Relaxed structures: Rb4PtPdF12

Biaxial strain was applied to Rb4PtPdF12 in the (0001) plane. Positive strain is tensile. Indices refer to the conventional cell of the ordered crystal (R-3m). On the cubic axes of the simpler crystal in which Pd and Pt aren't told apart, (0001) is of the type {111}. The atoms and the rest of the lattice relaxed, so that the only stress is the imposed one.

Rb4PtPdF12 (R-3m), relaxed in PBE (Quantum ESPRESSO):
{"group": "R-3m", "cell": {"a": 6.24, "c": 30.574}, "sites": [["F", "18h", 0.036, 0.518, 0.1295], ["F", "18h", 0.0388, 0.5194, 0.6299], ["Pd", "3a", 0, 0, 0], ["Pt", "3b", 0, 0, 0.5], ["Rb", "6c", 0, 0, 0.1247], ["Rb", "6c", 0, 0, 0.3748]]}

Rb4PtPdF12 (R-3m), -0.8% biaxial strain in the (0001) plane, relaxed in PBE (Quantum ESPRESSO):
{"group": "R-3m", "cell": {"a": 6.19, "c": 30.79}, "sites": [["F", "18h", 0.0341, 0.5171, 0.1296], ["F", "18h", 0.0368, 0.5184, 0.6301], ["Pd", "3a", 0, 0, 0], ["Pt", "3b", 0, 0, 0.5], ["Rb", "6c", 0, 0, 0.1242], ["Rb", "6c", 0, 0, 0.3752]]}

Rb4PtPdF12 (R-3m), -1.6% biaxial strain in the (0001) plane, relaxed in PBE (Quantum ESPRESSO):
{"group": "R-3m", "cell": {"a": 6.14, "c": 31.011}, "sites": [["F", "18h", 0.0322, 0.5161, 0.1298], ["F", "18h", 0.0347, 0.5174, 0.6302], ["Pd", "3a", 0, 0, 0], ["Pt", "3b", 0, 0, 0.5], ["Rb", "6c", 0, 0, 0.1237], ["Rb", "6c", 0, 0, 0.3757]]}

Rb4PtPdF12 (R-3m), -2.4% biaxial strain in the (0001) plane, relaxed in PBE (Quantum ESPRESSO):
{"group": "R-3m", "cell": {"a": 6.09, "c": 31.232}, "sites": [["F", "18h", 0.0303, 0.5152, 0.1299], ["F", "18h", 0.0327, 0.5164, 0.6304], ["Pd", "3a", 0, 0, 0], ["Pt", "3b", 0, 0, 0.5], ["Rb", "6c", 0, 0, 0.1232], ["Rb", "6c", 0, 0, 0.3762]]}

Rb4PtPdF12 (R-3m), -2.4% biaxial strain in the (0001) plane, other dimensions held, relaxed in PBE (Quantum ESPRESSO):
{"group": "R-3m", "cell": {"a": 6.09, "c": 30.574}, "sites": [["F", "18h", 0.0298, 0.5149, 0.1293], ["F", "18h", 0.0323, 0.5162, 0.6298], ["Pd", "3a", 0, 0, 0], ["Pt", "3b", 0, 0, 0.5], ["Rb", "6c", 0, 0, 0.1238], ["Rb", "6c", 0, 0, 0.3756]]}
